Relaxed structures: PbBr2

Sheets with different numbers of (0001) layers were taken from layered PbBr2, stacked as in the bulk. Each sheet stands free in vacuum, and its atoms and in-plane lattice relaxed.

A sheet of PbBr2 (P63mc), 1 layer, relaxed in rVV10:
3
Lattice="4.4176 0 0 -2.2088 3.8258 0 0 0 16.3911" pbc="T T F"
Br 2.209 1.275 6.465
Pb 0 2.551 8.197
Br 0 0 9.928

A sheet of PbBr2 (P63mc), 2 layers, relaxed in rVV10:
6
Lattice="4.4329 0 0 -2.2164 3.839 0 0 0 22.5734" pbc="T T F"
Br 2.216 1.28 6.437
Pb 0 2.559 8.157
Br 0 0 9.873
Br 0 2.559 12.702
Pb 2.216 1.28 14.418
Br 0 0 16.139

A sheet of PbBr2 (P63mc), 3 layers, relaxed in rVV10:
9
Lattice="4.4417 0 0 -2.2208 3.8466 0 0 0 28.7557" pbc="T T F"
Br 2.221 1.282 6.43
Pb 0 2.564 8.145
Br 0 0 9.854
Br 0 2.564 12.671
Pb 2.221 1.282 14.379
Br 0 0 16.086
Br 2.221 1.282 18.903
Pb 0 2.564 20.613
Br 0 0 22.329
